Crystal record: WMo2VS8 (Pmm2)

The starting structure is that of MoS2 (P6_3/mmc), with 1/4 of the Mo replaced by V and 1/4 of the Mo replaced by W in one ordered arrangement.

How was it computed?
The geometry is from PBE+D3(BJ) (VASP, 500 eV cutoff) under symmetry constraints.

Computing times, on virtual CPUs of a shared server
Method | k-points | One run
PBE+D3(BJ) (VASP) | 11×3×6 | 2.4 min on 4 CPUs
One run is the wall time to compute the 12-atom cell from scratch, at fixed geometry with those k-points, plus any analysis of its bands, orbitals and charges, which differs between methods.

The density of states is a broadened average over interpolated bands, and can be 20% or more from the value at the Fermi level itself. The formation energy's elemental references include the S8 molecule. The k-mesh alone can make changes of about 3% in the density of states, so its trend here is hardly resolved.

Where are the atoms?
{"space_group": "Pmm2 (No. 25)", "abc_angstrom": [3.149, 11.87, 5.461], "angles": [90, 90, 90], "sites": [["S", "2h", 0.5, 0.3738, 0.1744], ["S", "2h", 0.5, 0.1321, 0.833], ["S", "2g", 0, 0.3716, 0.6606], ["S", "2g", 0, 0.132, 0.3325], ["V", "1b", 0, 0.5, 0.3324], ["Mo", "1c", 0.5, 0, 0.1669], ["Mo", "1d", 0.5, 0.5, 0.8347], ["W", "1a", 0, 0, 0.6651]]}

What does the calculation predict?
Property | PBE+D3(BJ)
Formation energy (eV/atom) | −0.984
Volume per atom (Å³) | 17.01
Density of states within 0.4 eV of E_F (states/eV per atom) | 0.24

It has no band gap in PBE+D3(BJ), and the states at the Fermi level are mainly V d and Mo d. The tight-binding model GFN1-xTB disagrees on the density of states within 0.4 eV of E_F, giving 0.44 states/eV per atom.